Crystal record: Co6BSi2 (P-62m)

The starting structure is a calculated one from the Alexandria database (agm002138074).

VASP relaxed the cell in PBEsol, with PBE PAW potentials (B, Si, Co), a 520 eV cutoff, Gaussian smearing of 0.1 eV. That geometry also served for MGGAC (VASP). A copy was also relaxed with the machine-learned potential SevenNet-0.

Computing times, on virtual CPUs of a shared Intel Xeon server
Method | k-points | One run
PBEsol (VASP) | 6×6×12 | not given
MGGAC (VASP) | 6×6×12 | not given
r2SCAN (GPAW) | 6×6×12 | 5.7 min on 8 CPUs
SevenNet-0 | n/a | under 1 s on 1 CPU
PBEsol+DMFT (w2dynamics) | 18×8×8 | not given
One run is the wall time to compute the 9-atom cell from scratch, at fixed geometry with those k-points, plus any analysis of its bands, orbitals and charges, which differs between methods. DMFT's k-points and times are for primitive cells, which can have fewer atoms, and one run covers its bands and all the iterations of its loop.

The anisotropy is the energy with the spins across an axis, as a mean over such directions, less that with them along it. Here that axis is the crystal's main axis of symmetry. It is the spin-orbit part alone, with no dipolar or shape energy, for a perfectly ordered crystal at 0 K, from the magnetic force theorem on a finer k-mesh than the one listed (in the first method, 12×12×25). In tests on 17 metals, PBEsol gave the measured sign for 16, but came within a factor of two for only 10. MGGAC is a meta-GGA whose exchange comes from a model hole and depends on the kinetic energy density alone. Bulk Co6BSi2 was computed with parallel spins. At its relaxed geometry under PBEsol, one antiparallel start ends within 15 meV per magnetic atom, so the true order is left open.

Property | Method and value
Formation energy (eV/atom) | PBEsol gives −0.413, SevenNet-0 gives −0.429
Spin moment per atom (μB) | PBEsol gives 0.47, MGGAC gives 0.79
Volume per atom (Å³) | PBEsol gives 9.76, SevenNet-0 gives 10.24
Magnetocrystalline anisotropy (positive for an easy axis), in meV/atom | PBEsol gives −0.008

It has no band gap in PBEsol, and the states at the Fermi level are mainly Co d. Dynamical mean-field theory (PBEsol+DMFT in w2dynamics; U = 7.3 eV and J = 0.88 eV on Co d) describes the paramagnet at 600 K. Such results depend on U and J. The paramagnet is a Fermi liquid. It has a mass enhancement of 1.7 and no large unscreened d moment.

At 0 K, SevenNet-0 finds no imaginary vibration in a supercell of 18 atoms.

The crystal is hexagonal (P-62m). Its primitive cell in POSCAR format:
Co6BSi2
1.0
6.2346 0 0
-3.1173 5.3993 0
0 0 2.6088
B Si Co
1 2 6
Direct
0 0 0.5
0.6667 0.3333 0
0.3333 0.6667 0
0 0.7542 0
0.7542 0 0
0.2458 0.2458 0
0 0.3896 0.5
0.3896 0 0.5
0.6104 0.6104 0.5